Relaxed structures: CoAlO3

Films of CoAlO3 with (11-20) faces were cut to different thicknesses. Each has the bulk's composition, and bare surfaces. The in-plane lattice was held at the bulk's, and all atoms relaxed.

The (11-20) surface of CoAlO3 (R-3), 4.8 Å film, relaxed in PBEsol (GPAW):
20
Lattice="7.0132 0.0022 0 -0.4444 5.0939 0 0 0 17.2683" pbc="T T F"
O 5.154 2.576 6.497
O 2.834 0.689 6.746
O 0.305 4.33 6.782
Al 4.42 1.268 7.449
Co 5.612 4.01 7.428
Co 1.024 0.903 7.465
Al 2.099 4.15 7.505
O 6.223 0.758 8.078
O 3.848 4.208 8.074
O 1.52 2.562 8.25
O 1.32 5.08 9.018
O 4.075 1.792 9.19
O 6.005 3.436 9.195
Al 5.878 1.282 9.819
Co 2.261 1.645 9.804
Al 0.741 3.492 9.763
Co 4.241 3.634 9.84
O 0.45 1.859 10.522
O 2.535 3.312 10.486
O 4.699 5.068 10.771

The (11-20) surface of CoAlO3 (R-3), 7.2 Å film, relaxed in PBEsol (GPAW):
30
Lattice="7.0132 0.0022 0 -0.4444 5.0939 0 0 0 19.6612" pbc="T T F"
O 5.128 2.525 6.513
O 2.806 0.658 6.704
O 0.322 4.297 6.765
Al 4.409 1.164 7.415
Co 5.639 3.971 7.416
Co 1.025 0.891 7.451
Al 2.093 4.111 7.512
O 6.25 0.728 8.106
O 3.843 4.261 8.08
O 1.529 2.56 8.34
O 1.764 0.019 8.958
O 4.042 1.747 9.132
O 6.039 3.329 9.125
Al 5.866 1.463 9.771
Co 2.272 1.598 9.845
Co 4.297 3.498 9.816
Al 0.703 3.634 9.89
O 0.53 1.767 10.536
O 2.527 3.349 10.529
O 4.805 5.077 10.703
O 5.04 2.536 11.321
O 2.726 0.835 11.582
O 0.319 4.368 11.555
Al 4.475 0.986 12.15
Co 0.93 1.125 12.245
Al 2.16 3.933 12.246
Co 5.543 4.205 12.21
O 6.247 0.8 12.896
O 3.763 4.438 12.957
O 1.441 2.571 13.148

The (11-20) surface of CoAlO3 (R-3), 9.6 Å film, relaxed in PBEsol (GPAW):
40
Lattice="7.0132 0.0022 0 -0.4444 5.0939 0 0 0 22.054" pbc="T T F"
O 5.123 2.529 6.502
O 2.806 0.662 6.7
O 0.321 4.293 6.764
Co 1.023 0.887 7.449
Al 4.414 1.169 7.413
Co 5.635 3.975 7.407
Al 2.1 4.115 7.5
O 6.249 0.727 8.111
O 3.842 4.269 8.08
O 1.537 2.557 8.337
O 1.764 0.01 8.95
O 4.049 1.754 9.124
O 6.031 3.335 9.107
Al 5.86 1.438 9.796
Co 2.282 1.59 9.827
Co 4.299 3.509 9.812
Al 0.704 3.587 9.844
O 0.526 1.775 10.543
O 2.533 3.339 10.54
O 4.796 5.091 10.767
O 5.057 2.554 11.287
O 2.759 0.774 11.511
O 0.307 4.303 11.514
Co 1.002 0.958 12.227
Al 2.136 4.055 12.21
Co 5.555 4.136 12.242
Al 4.437 1.112 12.258
O 6.249 0.796 12.93
O 3.822 4.31 12.947
O 1.52 2.538 13.104
O 1.303 5.085 13.717
O 4.048 1.824 13.943
O 6.011 3.375 13.974
Al 5.883 1.381 14.641
Co 2.262 1.661 14.605
Al 0.74 3.527 14.554
Co 4.219 3.669 14.647
O 2.519 3.349 15.29
O 0.478 1.886 15.354
O 5.175 0.021 15.552
